Relaxed structures: Ba2LaTaO6

In Ba2LaTaO6, every La atom was replaced by Sc, Y or Bi. Each began in the structure of Ba2LaTaO6, and the atoms and the lattice relaxed within its symmetry.

Ba2ScTaO6 (C2/m), relaxed in HSE06 (VASP):
{"group": "C2/m", "cell": {"a": 10.076, "b": 5.817, "c": 5.818, "beta": 125.26}, "sites": [["Ba", "4i", 0.25, 0.5, 0.25], ["O", "4i", 0.2424, 0.5, 0.7424], ["O", "8j", 0, 0.2577, 0.2577], ["Sc", "2a", 0, 0, 0], ["Ta", "2d", 0, 0.5, 0.5]]}

Ba2ScTaO6 (started in C2/m), relaxed in PBEsol (VASP):
{"group": "Fm-3m", "cell": {"a": 8.199}, "sites": [["Ba", "8c", 0.25, 0.25, 0.25], ["O", "24e", 0, 0, 0.2566], ["Sc", "4a", 0, 0, 0], ["Ta", "4b", 0, 0, 0.5]]}

Ba2ScTaO6 (C2/m), relaxed in r2SCAN (VASP):
{"group": "C2/m", "cell": {"a": 10.101, "b": 5.832, "c": 5.832, "beta": 125.26}, "sites": [["Ba", "4i", 0.2499, 0, 0.7499], ["O", "4i", 0.2426, 0.5, 0.7427], ["O", "8j", 0.0001, 0.2574, 0.2575], ["Sc", "2a", 0, 0, 0], ["Ta", "2d", 0, 0.5, 0.5]]}
